Relaxed structures: In4NP3

A uniaxial stress strained In4NP3 along [1-100]. Positive strain is tensile. Indices refer to the conventional cell of the ordered crystal (R3m). On the cubic axes of the simpler crystal in which N and P aren't told apart, [1-100] is of the type <211>. The atoms and the rest of the lattice relaxed, so that the only stress is the imposed one.

In4NP3 (R3m), -1% uniaxial strain along [1-100], relaxed in PBE:
{"group": "Cm", "cell": {"a": 6.965, "b": 4.08, "c": 13.54, "beta": 100.19}, "sites": [["In", "2a", 0.0032, 0, 0.0062], ["In", "2a", 0.2481, 0, 0.7417], ["In", "2a", 0.256, 0.5, 0.271], ["In", "2a", 0.4929, 0, 0.4772], ["N", "2a", 0.4377, 0, 0.3129], ["P", "2a", 0.1823, 0, 0.5498], ["P", "2a", 0.1923, 0.5, 0.0774], ["P", "2a", 0.4374, 0.5, 0.8138]]}

In4NP3 (R3m), -2% uniaxial strain along [1-100], relaxed in PBE:
{"group": "Cm", "cell": {"a": 6.895, "b": 4.096, "c": 13.574, "beta": 100.39}, "sites": [["In", "2a", 0.0043, 0, 0.006], ["In", "2a", 0.2488, 0, 0.7415], ["In", "2a", 0.2553, 0.5, 0.271], ["In", "2a", 0.4932, 0, 0.4769], ["N", "2a", 0.4377, 0, 0.3129], ["P", "2a", 0.1814, 0, 0.55], ["P", "2a", 0.1923, 0.5, 0.0777], ["P", "2a", 0.4369, 0.5, 0.814]]}

In4NP3 (R3m), -3% uniaxial strain along [1-100], relaxed in PBE:
{"group": "Cm", "cell": {"a": 6.825, "b": 4.113, "c": 13.606, "beta": 100.64}, "sites": [["In", "2a", 0.0056, 0, 0.0058], ["In", "2a", 0.2495, 0, 0.7412], ["In", "2a", 0.2547, 0.5, 0.2709], ["In", "2a", 0.4934, 0, 0.4767], ["N", "2a", 0.4375, 0, 0.313], ["P", "2a", 0.1804, 0, 0.5502], ["P", "2a", 0.1924, 0.5, 0.078], ["P", "2a", 0.4364, 0.5, 0.8142]]}

In4NP3 (R3m), -3% uniaxial strain along [1-100], other dimensions held, relaxed in PBE:
{"group": "Cm", "cell": {"a": 6.824, "b": 4.062, "c": 13.497, "beta": 99.7}, "sites": [["In", "2a", 0.0077, 0.5, 0.5235], ["In", "2a", 0.2431, 0, 0.729], ["In", "2a", 0.2505, 0.5, 0.2589], ["In", "2a", 0.4944, 0.5, 0.9943], ["N", "2a", 0.062, 0.5, 0.6875], ["P", "2a", 0.0638, 0, 0.1855], ["P", "2a", 0.3078, 0, 0.9217], ["P", "2a", 0.3207, 0.5, 0.4496]]}
